Crystal record: In4Se3S (P21)

This crystal was modelled from InS (Pnnm) by replacing 75% of the S by Se in an ordered pattern.

Method
The geometry is from PBEsol (GPAW, 550 eV cutoff) under symmetry constraints. Values from the machine-learned potential PET-MAD-S 1.6 follow a separate relaxation.

Computing times, on virtual CPUs of a shared server
Method | k-points | One run
PBEsol (GPAW) | 4×4×3 | 2.9 min on 8 CPUs
PET-MAD-S 1.6 | n/a | under 1 s on 1 CPU
One run is the wall time to compute the 16-atom cell from scratch, at fixed geometry with those k-points, plus any analysis of its bands, orbitals and charges, which differs between methods.

The formation energy's elemental references include the S8 molecule.

Properties
Property | Method and value
Band gap (eV) | PBEsol gives 0.43
Formation energy (eV/atom) | PBEsol gives −0.491, PET-MAD-S 1.6 gives −0.660
Volume per atom (Å³) | PBEsol gives 24.81, PET-MAD-S 1.6 gives 26.82
Bulk modulus (GPa) | PET-MAD-S 1.6 gives 30

In PBEsol the gap is indirect; the conduction edge is mainly In s and Se p.

Stability
At 0 K, PET-MAD-S 1.6 finds no imaginary vibration in a supercell of 64 atoms. Its PBEsol energy of mixing from InS and InSe in the Pnnm structure is +4 meV/atom.

Structure
The crystal is monoclinic (P21). Its primitive cell in extended XYZ format, in Å:
16
Lattice="-4.4541 -4.0799 0 4.4503 -4.0752 0 0 0 10.9347" pbc="T T T"
Se -2.209 -2.05 1.605
Se -2.202 -6.101 1.607
Se -2.221 -2.04 9.334
Se 4.444 -4.075 3.867
Se -0.029 -4.095 7.074
Se 4.432 -4.065 7.072
S 2.153 -2.044 9.283
S 0.071 -4.072 3.816
In 1.676 -6.057 4.17
In 1.694 -2.096 4.187
In -1.745 -2.043 6.746
In -1.783 -6.118 6.807
In -0.448 -4.077 1.339
In 3.969 -4.072 1.279
In -3.907 -4.138 9.637
In 0.529 -4.019 9.654